Relaxed structures: ScNbFe4

Hydrostatic pressure was applied to ScNbFe4. The atoms and the lattice relaxed at each pressure.

ScNbFe4 (P-6m2), at 2.5 GPa, spin-polarized, relaxed in PBE (VASP):
{"group": "P-6m2", "cell": {"a": 4.849, "c": 7.886}, "sites": [["Fe", "2i", "2/3", "1/3", 0.2516], ["Fe", "3j", 0.0045, 0.5023, 0], ["Fe", "3k", 0.3303, 0.1651, 0.5], ["Nb", "2h", "1/3", "2/3", 0.3133], ["Sc", "2g", 0, 0, 0.188]]}

ScNbFe4 (P-6m2), at 5 GPa, spin-polarized, relaxed in PBE (VASP):
{"group": "P-6m2", "cell": {"a": 4.823, "c": 7.85}, "sites": [["Fe", "2i", "2/3", "1/3", 0.2516], ["Fe", "3j", 0.0044, 0.5022, 0], ["Fe", "3k", 0.3304, 0.1652, 0.5], ["Nb", "2h", "1/3", "2/3", 0.3135], ["Sc", "2g", 0, 0, 0.1877]]}

ScNbFe4 (P-6m2), at 7.5 GPa, spin-polarized, relaxed in PBE (VASP):
{"group": "P-6m2", "cell": {"a": 4.798, "c": 7.818}, "sites": [["Fe", "2i", "2/3", "1/3", 0.2516], ["Fe", "3j", 0.0044, 0.5022, 0], ["Fe", "3k", 0.3304, 0.1652, 0.5], ["Nb", "2h", "1/3", "2/3", 0.3136], ["Sc", "2g", 0, 0, 0.1874]]}
